Relaxed structures: NbNiAl2

Films of NbNiAl2 with (100) faces were cut to different thicknesses. Each has the bulk's composition, and bare surfaces. The in-plane lattice was held at the bulk's, and all atoms relaxed.

The (100) surface of NbNiAl2 (I-4m2), 3.8 Å film, relaxed in PBE (Quantum ESPRESSO):
8
Lattice="3.8033 0 0 0 8.2032 0 0 0 14.9015" pbc="T T F"
Al 0 5.918 6.076
Al 1.902 0.505 6.545
Nb 1.902 3.777 6.677
Ni 0 2.105 7.249
Ni 1.902 6.206 7.652
Nb 0 7.879 8.224
Al 0 4.606 8.356
Al 1.902 1.817 8.825

The (100) surface of NbNiAl2 (I-4m2), 5.7 Å film, relaxed in PBE (Quantum ESPRESSO):
12
Lattice="3.8033 0 0 0 8.2032 0 0 0 16.803" pbc="T T F"
Al 1.902 0.304 6.415
Nb 1.902 3.957 6.545
Al 0 6.059 6.615
Ni 0 2.012 6.655
Al 1.902 2.047 8.401
Al 0 4.008 8.401
Ni 1.902 6.2 8.401
Nb 0 8.2 8.401
Ni 0 2.012 10.148
Al 0 6.059 10.188
Nb 1.902 3.957 10.258
Al 1.902 0.304 10.388

The (100) surface of NbNiAl2 (I-4m2), 7.6 Å film, relaxed in PBE (Quantum ESPRESSO):
16
Lattice="3.8033 0 0 0 8.2032 0 0 0 18.7045" pbc="T T F"
Al 1.902 0.824 6.288
Al 0 5.93 6.536
Nb 1.902 3.895 6.586
Ni 0 2.27 6.856
Nb 0 8.133 8.075
Ni 1.902 5.786 8.323
Al 0 3.95 8.631
Al 1.902 2.025 8.671
Al 0 6.126 10.034
Al 1.902 8.051 10.074
Ni 0 1.684 10.381
Nb 1.902 4.031 10.63
Ni 1.902 6.372 11.848
Nb 0 7.997 12.119
Al 1.902 1.828 12.168
Al 0 4.926 12.417
